Relaxed structures: Mg2VO4

In Mg2VO4, one O atom in 16 was replaced by P, Cl or As. All runs used one cell of 28 atoms, in which the atoms and the lattice relaxed.

P substituting for O in Mg2VO4 (Fd-3m), 1 in 16, spin-polarized, relaxed in PBEsol:
28
Lattice="-2.9523 3.0828 4.2675 2.9663 -2.9663 4.1949 5.909 6.0389 0.0919" pbc="T T T"
O 1.523 2.945 1.005
O 4.447 6.043 1.129
Mg 2.892 4.534 1.161
V 0.046 3.004 2.092
V 5.845 3.034 2.207
Mg 1.401 -0.171 3.083
O -0.004 1.49 3.15
O 0.056 4.518 3.155
O 5.843 4.528 3.265
O 2.959 4.753 3.258
Mg 4.429 6.121 3.274
Mg 1.506 6.16 3.291
O 2.979 7.634 3.292
P 2.951 1.784 3.369
V 2.939 9.079 4.341
V 2.985 3.454 4.526
Mg 0.077 1.553 5.238
Mg -0.018 4.517 5.168
O 1.482 0.004 5.252
O -1.481 3.023 5.269
O 1.477 6.125 5.342
O 1.421 3.161 5.425
Mg 5.926 4.624 5.392
O 4.39 6.121 5.419
O 4.518 3.194 5.463
O 0.012 1.53 7.38
Mg 1.562 2.938 7.401
O 2.99 4.612 7.481

Cl substituting for O in Mg2VO4 (Fd-3m), 1 in 16, spin-polarized, relaxed in PBEsol:
28
Lattice="-2.9707 3.0211 4.2369 2.9782 -2.9782 4.2119 5.9445 5.9951 0.0358" pbc="T T T"
O 1.518 2.927 0.996
Mg 2.938 4.481 1.091
O 4.487 5.987 1.061
V 0.024 2.948 2.068
V 5.902 3.015 2.17
Mg 1.391 -0.155 3.119
O -0.004 1.46 3.148
O 0.05 4.458 3.117
O 2.993 4.66 3.14
O 5.883 4.497 3.232
Mg 4.453 6.039 3.194
Mg 1.53 6.058 3.201
O 3.004 7.554 3.217
Cl 2.959 1.68 3.308
V 2.972 9 4.262
V 2.995 3.544 4.6
Mg -0.014 4.452 5.132
O 1.481 -0.025 5.247
Mg 0.037 1.499 5.245
O -1.492 2.977 5.277
Mg 5.966 4.526 5.334
O 1.494 5.978 5.274
O 4.408 5.978 5.322
O 1.374 3.046 5.394
O 4.584 3.069 5.391
O -0.011 1.496 7.372
Mg 1.568 2.87 7.37
O 2.985 4.487 7.382

As substituting for O in Mg2VO4 (Fd-3m), 1 in 16, spin-polarized, relaxed in PBEsol:
28
Lattice="-2.9542 3.1057 4.2849 2.9735 -2.9735 4.2052 5.9117 6.0633 0.1072" pbc="T T T"
O 1.529 2.946 1.002
O 4.452 6.074 1.147
Mg 2.886 4.56 1.183
V 0.05 3.011 2.094
V 5.841 3.05 2.232
Mg 1.396 -0.198 3.078
O 0.001 1.495 3.159
O 0.059 4.529 3.161
O 5.836 4.546 3.293
O 2.959 4.806 3.285
Mg 1.512 6.211 3.322
Mg 4.432 6.159 3.301
O 2.987 7.682 3.32
As 2.96 1.803 3.387
V 2.937 9.121 4.373
V 2.996 3.531 4.583
Mg -0.023 4.526 5.164
O 1.488 0.008 5.262
Mg 0.083 1.564 5.252
O -1.483 3.035 5.284
Mg 5.935 4.656 5.427
O 1.478 6.167 5.371
O 1.418 3.193 5.46
O 4.534 3.232 5.511
O 4.386 6.154 5.455
O 0.013 1.539 7.4
Mg 1.574 2.93 7.422
O 2.998 4.647 7.52
